Relaxed structures: VP

In VP, every P atom was replaced by As or Se. Each began in the structure of VP, and the atoms and the lattice relaxed within its symmetry.

VAs (P63/mmc), relaxed in PBEsol:
{"group": "P6_3/mmc", "cell": {"a": 3.214, "c": 6.529}, "sites": [["As", "2c", "1/3", "2/3", 0.25], ["V", "2a", 0, 0, 0]]}

VAs (P63/mmc), relaxed in r2SCAN:
{"group": "P6_3/mmc", "cell": {"a": 3.29, "c": 6.44}, "sites": [["As", "2c", "1/3", "2/3", 0.25], ["V", "2a", 0, 0, 0]]}

VSe (P63/mmc), held on the lattice of VP, relaxed in PBEsol:
{"group": "P6_3/mmc", "cell": {"a": 3.084, "c": 6.251}, "sites": [["Se", "2c", "1/3", "2/3", 0.25], ["V", "2a", 0, 0, 0]]}

VSe (P63/mmc), held on the lattice of VP, relaxed in r2SCAN:
{"group": "P6_3/mmc", "cell": {"a": 3.15, "c": 6.183}, "sites": [["Se", "2c", "1/3", "2/3", 0.25], ["V", "2a", 0, 0, 0]]}
